Crystal record: PtIrCu2Al6 (P3m1)

PtIrCu2Al6 was derived from PtNiCu2Al6 (P3m1; itself made from Cu2Al3 by substitution) by replacing Ni by Ir.

The geometry is from r2SCAN (VASP, 500 eV cutoff) under symmetry constraints. Values from PBEsol (GPAW), the machine-learned potential MACE-MPA-0 and GAM (VASP) follow a separate relaxation.

Computing times, on virtual CPUs of a shared Intel Xeon server
Method | k-points | One run
r2SCAN (VASP) | 9×9×3 | not given
r2SCAN (GPAW) | 9×9×3 | 77 s on 8 CPUs
PBEsol (GPAW) | 9×9×3 | 2.7 min on 2 CPUs
GAM (VASP) | 9×9×3 | not given
rSCAN (GPAW) | 9×9×3 | 1.8 min on 6 CPUs
HSE06 (VASP) | 10×10×4 | not given
MACE-MPA-0 | n/a | under 1 s on 1 CPU
One run is the wall time to compute the 10-atom cell from scratch, at fixed geometry with those k-points, plus any analysis of its bands, orbitals and charges, which differs between methods. HSE06 (VASP) takes its exact exchange from every second k-point along each axis.

GAM is a nonseparable gradient functional of the Minnesota family, made for molecules, including those with transition metals. The density of states is a broadened average over interpolated bands, and can be 20% or more from the value at the Fermi level itself.

The crystal is trigonal (P3m1). Its primitive cell in POSCAR format:
PtIrCu2Al6
1.0
-2.094 -3.6269 0
4.188 0 0
0 0 10.0859
Al Ir Cu Pt
6 1 2 1
Direct
0.3333 0.6667 0.0232
0.6667 0.3333 0.1735
0 0 0.3169
0.3333 0.6667 0.5057
0.6667 0.3333 0.6758
0 0 0.8222
0 0 0.0704
0.6667 0.3333 0.4201
0.6667 0.3333 0.9193
0 0 0.573

Property | r2SCAN | PBEsol | MACE-MPA-0 | GAM
Formation energy (eV/atom) | −0.673 | −0.585 | −0.595 | −0.190
Volume per atom (Å³) | 15.32 | 15.33 | 15.46 | 15.53
Bulk modulus (GPa) | n/a | n/a | 135 | n/a
Density of states at E_F (states/eV per atom) | 0.20 | 0.21 | n/a | 0.22

It has no band gap in r2SCAN. It has none in HSE06 either.

At 0 K, MACE-MPA-0 finds no imaginary vibration in a supercell of 40 atoms.